Relaxed structures: Sc2MnNi3

In Sc2MnNi3, a fraction x of the Mn atoms was replaced by Ti. Every composition used one cell of 12 atoms with 2 of these sites, and the atoms and the lattice relaxed.

Sc2MnNi3 (P63/mmc), spin-polarized, relaxed in SCAN+rVV10 (VASP) (doubtful):
{"group": "P6_3/mmc", "cell": {"a": 4.963, "c": 7.815}, "sites": [["Mn", "2a", 0, 0, 0], ["Ni", "6h", 0.171, 0.342, 0.75], ["Sc", "4f", "1/3", "2/3", 0.0642]]}

Sc2MnNi3 (P63/mmc), spin-polarized, relaxed in r2SCAN (VASP) (doubtful):
{"group": "P6_3/mmc", "cell": {"a": 5.001, "c": 7.898}, "sites": [["Mn", "2a", 0, 0, 0], ["Ni", "6h", 0.1715, 0.3429, 0.75], ["Sc", "4f", "1/3", "2/3", 0.0636]]}

Sc4TiMnNi6 (P-3m1), spin-polarized, relaxed in SCAN+rVV10 (VASP):
{"group": "P-3m1", "cell": {"a": 5.024, "c": 7.808}, "sites": [["Mn", "1b", 0, 0, 0.5], ["Ni", "6i", 0.1723, 0.3446, 0.7522], ["Sc", "2d", "1/3", "2/3", 0.0658], ["Sc", "2d", "1/3", "2/3", 0.4372], ["Ti", "1a", 0, 0, 0]]}
